Relaxed structures: Sn3Si3N8

One point defect at a time was put into Sn3Si3N8: N vacancy (site 1 of 4); N vacancy (site 3 of 4); Sn vacancy (site 2 of 2). The perfect cell has 28 atoms. Its lattice was held, and the atoms relaxed.

Sn3Si3N8 (C2), relaxed in HSE06 (VASP):
{"group": "C2", "cell": {"a": 9.69, "b": 7.004, "c": 6.753, "beta": 132.95}, "sites": [["N", "4c", 0.045, 0.732, 0.7667], ["N", "4c", 0.0461, 0.2469, 0.8324], ["N", "4c", 0.2089, 0.9605, 0.2179], ["N", "4c", 0.2421, 0.0568, 0.7302], ["Si", "2a", 0, 0.1025, 0], ["Si", "4c", 0.2402, 0.7528, 0.1023], ["Sn", "2b", 0, 0.9149, 0.5], ["Sn", "4c", 0.1077, 0.4923, 0.3649]]}

A neutral N vacancy (site 1 of 4) in Sn3Si3N8 (C2), 28-atom cell, spin-polarized, relaxed in HSE06 (VASP):
27
Lattice="-4.7231 0 -4.826 0 7.0039 0 4.9634 0 -5.0677" pbc="T T T"
N -1.018 3.093 -8.51
Sn 0.924 3.53 -8.15
Sn 2.327 0.444 -7.336
Sn -2.21 4.182 -7.321
Sn -0.419 0.166 -6.803
N 3.346 1.818 -6.21
N 1.133 3.823 -6.076
N -1.335 5.494 -6.053
N -1.122 1.808 -5.75
N 3.825 5.151 -5.832
Si 2.111 5.155 -5.466
Si -2.854 1.728 -5.368
Si 0.111 2.805 -4.975
Si 3.093 1.721 -4.532
Si -1.695 5.296 -4.38
N 1.321 1.722 -4.226
N 3.921 0.255 -4.04
N -3.473 5.301 -3.996
N -0.851 3.819 -3.878
N 1.658 5.435 -3.853
N -3.141 1.865 -3.703
N -1.194 6.629 -3.456
Sn 0.719 0.082 -3.128
Sn -0.684 3.445 -1.852
N 1.24 3.095 -1.396
N 1.001 0.281 -1.099
Si 0.014 6.286 -0.014

A neutral N vacancy (site 1 of 4) in Sn3Si3N8 (C2), 28-atom cell, spin-polarized, relaxed in PBEsol (VASP):
27
Lattice="-4.7199 0 -4.8315 0 7.0286 0 4.9816 0 -5.0947" pbc="T T T"
N -0.999 3.12 -8.562
Sn 0.953 3.537 -8.179
Sn 2.356 0.402 -7.351
Sn -2.207 4.176 -7.344
Sn -0.414 0.156 -6.809
N 3.372 1.806 -6.24
N 1.154 3.847 -6.097
N -1.338 5.496 -6.075
N 3.846 5.184 -5.876
N -1.118 1.839 -5.78
Si 2.133 5.182 -5.489
Si -2.846 1.731 -5.366
Si 0.122 2.826 -4.995
Si -4.703 6.314 -4.841
Si 3.11 1.726 -4.556
Si -1.689 5.313 -4.395
N 1.337 1.745 -4.24
N 3.927 0.248 -4.06
N -3.465 5.333 -3.985
N -0.849 3.833 -3.893
N 1.661 5.455 -3.874
N -3.141 1.846 -3.688
N -1.18 6.675 -3.502
Sn 0.737 0.09 -3.138
Sn -0.695 3.45 -1.86
N 1.235 3.116 -1.37
N 1.013 0.28 -1.097

A neutral N vacancy (site 1 of 4) in Sn3Si3N8 (C2), 28-atom cell, spin-polarized, relaxed in r2SCAN (VASP):
27
Lattice="-4.7306 0 -4.8414 0 7.0258 0 4.9791 0 -5.0916" pbc="T T T"
N -1.014 3.1 -8.55
Sn 0.936 3.54 -8.182
Sn 2.339 0.431 -7.365
Sn -2.212 4.188 -7.348
Sn -0.417 0.166 -6.826
N 3.358 1.818 -6.236
N 1.14 3.836 -6.096
N -1.343 5.509 -6.073
N 3.837 5.172 -5.859
N -1.125 1.824 -5.77
Si 2.12 5.17 -5.489
Si -2.858 1.733 -5.382
Si 0.113 2.815 -4.994
Si 3.106 1.725 -4.555
Si -1.694 5.313 -4.398
N 1.33 1.735 -4.247
N 3.934 0.256 -4.065
N -3.475 5.324 -4.009
N -0.847 3.834 -3.899
N 1.669 5.453 -3.874
N -3.14 1.866 -3.713
N -1.19 6.652 -3.48
Sn 0.728 0.084 -3.139
Sn -0.69 3.454 -1.862
N 1.24 3.104 -1.391
N 1.003 0.284 -1.097
Si 0.014 6.306 -0.014

A neutral N vacancy (site 3 of 4) in Sn3Si3N8 (C2), 28-atom cell, spin-polarized, relaxed in HSE06 (VASP):
27
Lattice="-4.7231 0 -4.826 0 7.0039 0 4.9634 0 -5.0677" pbc="T T T"
N -0.746 0.252 -8.742
N -0.926 3.033 -8.424
Sn 0.986 3.524 -8.126
Sn 2.57 0.58 -7.47
Sn -2.184 4.142 -7.35
Sn -0.724 0.328 -6.555
N 1.265 6.675 -6.277
N 3.414 1.89 -6.176
N 1.219 3.823 -6.09
N -1.384 5.42 -6.069
N 3.7 5.243 -5.852
Si -3.069 1.584 -5.469
Si 1.951 5.298 -5.523
Si 4.899 6.23 -5.013
Si 0.322 2.869 -4.932
Si 3.174 1.696 -4.489
Si -1.717 5.227 -4.431
N 1.431 1.788 -4.087
N -3.475 5.242 -4.042
N -0.834 3.764 -3.88
N -3.112 1.846 -3.797
N 1.64 5.35 -3.846
N -1.126 6.638 -3.635
Sn 0.793 0.035 -3.197
Sn -0.669 3.548 -1.804
N 1.262 3.051 -1.414
N 0.791 0.189 -1.132

A neutral N vacancy (site 3 of 4) in Sn3Si3N8 (C2), 28-atom cell, spin-polarized, relaxed in PBEsol (VASP):
27
Lattice="-4.7199 0 -4.8315 0 7.0286 0 4.9816 0 -5.0947" pbc="T T T"
N -0.742 0.246 -8.765
N -0.906 3.045 -8.456
Sn 1.018 3.535 -8.158
Sn 2.601 0.56 -7.495
Sn -2.161 4.157 -7.365
Sn -0.7 0.371 -6.561
N 1.284 6.702 -6.283
N 3.443 1.892 -6.206
N 1.229 3.822 -6.113
N -1.36 5.463 -6.095
N 3.711 5.269 -5.882
Si -3.071 1.594 -5.474
Si 1.96 5.307 -5.543
Si 0.32 2.865 -4.96
Si 4.913 6.251 -5.029
Si 3.187 1.7 -4.514
Si -1.708 5.249 -4.453
N 1.441 1.803 -4.097
N -3.465 5.274 -4.039
N -0.848 3.759 -3.918
N 1.625 5.342 -3.862
N -3.122 1.835 -3.792
N -1.106 6.673 -3.667
Sn 0.824 0.032 -3.204
Sn -0.672 3.564 -1.824
N 1.268 3.08 -1.401
N 0.794 0.186 -1.129

A neutral N vacancy (site 3 of 4) in Sn3Si3N8 (C2), 28-atom cell, spin-polarized, relaxed in r2SCAN (VASP):
27
Lattice="-4.7306 0 -4.8414 0 7.0258 0 4.9791 0 -5.0916" pbc="T T T"
N -0.742 0.253 -8.782
N -0.92 3.04 -8.462
Sn 0.999 3.537 -8.156
Sn 2.585 0.574 -7.5
Sn -2.18 4.153 -7.375
Sn -0.715 0.344 -6.575
N 1.275 6.688 -6.3
N 3.426 1.896 -6.201
N 1.224 3.834 -6.108
N -1.383 5.445 -6.092
N 3.71 5.264 -5.873
Si -3.082 1.59 -5.483
Si 1.958 5.311 -5.543
Si 0.325 2.873 -4.956
Si 4.913 6.248 -5.034
Si 3.187 1.701 -4.512
Si -1.716 5.244 -4.452
N 1.441 1.798 -4.107
N -3.477 5.264 -4.058
N -0.836 3.773 -3.909
N 1.645 5.362 -3.864
N -3.12 1.846 -3.808
N -1.121 6.656 -3.655
Sn 0.805 0.035 -3.206
Sn -0.673 3.562 -1.818
N 1.265 3.06 -1.415
N 0.788 0.192 -1.129

A neutral Sn vacancy (site 2 of 2) in Sn3Si3N8 (C2), 28-atom cell, spin-polarized, relaxed in HSE06 (VASP):
27
Lattice="-4.7231 0 -4.826 0 7.0039 0 4.9634 0 -5.0677" pbc="T T T"
N -0.818 0.259 -8.803
Sn 0.775 3.588 -8.053
Sn -0.568 7.003 -6.739
N 1.364 6.573 -6.359
N 3.444 1.943 -6.185
N -3.381 3.219 -6.066
N -1.429 5.295 -6.091
N 1.071 3.803 -6.032
N 3.758 5.252 -5.867
N -1.086 1.738 -5.76
Si 2.01 5.215 -5.505
Si -2.823 1.745 -5.369
Si 0.12 2.773 -4.947
Si 3.063 1.745 -4.525
Si -1.769 5.215 -4.388
N 1.326 1.738 -4.134
N -3.518 5.252 -4.026
N -0.831 3.803 -3.862
N 3.621 3.219 -3.828
N 1.67 5.295 -3.802
N -3.204 1.943 -3.709
N -1.123 6.573 -3.535
Sn 0.808 7.003 -3.155
Sn -2.362 0.656 -2.413
Sn -0.535 3.588 -1.841
N 1.058 0.259 -1.091
Si 0 6.286 0

A neutral Sn vacancy (site 2 of 2) in Sn3Si3N8 (C2), 28-atom cell, spin-polarized, relaxed in PBEsol (VASP):
27
Lattice="-4.7199 0 -4.8315 0 7.0286 0 4.9816 0 -5.0947" pbc="T T T"
N -0.79 0.29 -8.828
Sn 0.77 3.603 -8.096
Sn -0.584 6.996 -6.746
N 1.37 6.578 -6.354
N 3.458 1.942 -6.226
N 1.104 3.792 -6.054
N -1.432 5.273 -6.129
N -3.357 3.29 -6.029
N 3.779 5.303 -5.92
N -1.077 1.74 -5.773
Si 2.035 5.21 -5.493
Si -2.818 1.79 -5.384
Si 0.131 2.773 -4.963
Si 3.08 1.79 -4.542
Si -1.773 5.21 -4.434
N 1.339 1.74 -4.153
N -3.517 5.303 -4.006
N 3.619 3.29 -3.897
N -0.842 3.792 -3.872
N 1.694 5.273 -3.797
N -3.196 1.942 -3.701
N -1.108 6.578 -3.573
Sn 0.846 6.996 -3.18
Sn -2.36 0.618 -2.416
Sn -0.508 3.603 -1.831
N 1.052 0.29 -1.099
Si 0 6.335 0

A neutral Sn vacancy (site 2 of 2) in Sn3Si3N8 (C2), 28-atom cell, spin-polarized, relaxed in r2SCAN (VASP):
27
Lattice="-4.7306 0 -4.8414 0 7.0258 0 4.9791 0 -5.0916" pbc="T T T"
N -0.812 0.263 -8.844
Sn 0.777 3.601 -8.082
Sn -0.571 7.018 -6.765
N 1.371 6.589 -6.377
N 3.452 1.951 -6.209
N -3.379 3.234 -6.08
N -1.431 5.299 -6.118
N 1.079 3.815 -6.048
N 3.77 5.274 -5.893
N -1.086 1.748 -5.78
Si 2.019 5.229 -5.52
Si -2.826 1.758 -5.389
Si 0.124 2.782 -4.967
Si 3.074 1.758 -4.544
Si -1.771 5.229 -4.413
N 1.334 1.748 -4.153
N -3.522 5.274 -4.04
N 3.627 3.234 -3.853
N -0.83 3.815 -3.885
N 1.679 5.299 -3.815
N -3.204 1.951 -3.724
N -1.123 6.589 -3.556
Sn 0.82 7.018 -3.168
Sn -2.365 0.652 -2.421
Sn -0.529 3.601 -1.851
N 1.06 0.263 -1.089
Si 0 6.305 0
